Relaxed structures: SnO2

In SnO2, every Sn atom was replaced by Ti, Zr or Nb. Each began in the structure of SnO2, and the atoms and the lattice relaxed within its symmetry.

TiO2 (P42/mnm), relaxed in revTPSS (VASP):
{"group": "P4_2/mnm", "cell": {"a": 4.63, "c": 2.975}, "sites": [["O", "4f", 0.1961, 0.8039, 0.5], ["Ti", "2a", 0, 0, 0]]}

ZrO2 (P42/mnm), relaxed in revTPSS (VASP):
{"group": "P4_2/mnm", "cell": {"a": 4.884, "c": 3.266}, "sites": [["O", "4f", 0.1943, 0.8057, 0.5], ["Zr", "2a", 0, 0, 0]]}

NbO2 (P42/mnm), unstable to distortion according to a learned potential, relaxed in revTPSS (VASP):
{"group": "P4_2/mnm", "cell": {"a": 5.013, "c": 2.913}, "sites": [["Nb", "2a", 0, 0, 0], ["O", "4f", 0.2125, 0.7875, 0.5]]}

TiO2 (P42/mnm), held on the lattice of SnO2, relaxed in r2SCAN (our DFT code):
{"group": "P4_2/mnm", "cell": {"a": 4.76, "c": 3.201}, "sites": [["O", "4f", 0.1905, 0.8095, 0.5], ["Ti", "2a", 0, 0, 0]]}

TiO2 (P42/mnm), held on the lattice of SnO2, relaxed in revTPSS (VASP):
{"group": "P4_2/mnm", "cell": {"a": 4.789, "c": 3.223}, "sites": [["O", "4f", 0.1909, 0.8091, 0.5], ["Ti", "2a", 0, 0, 0]]}
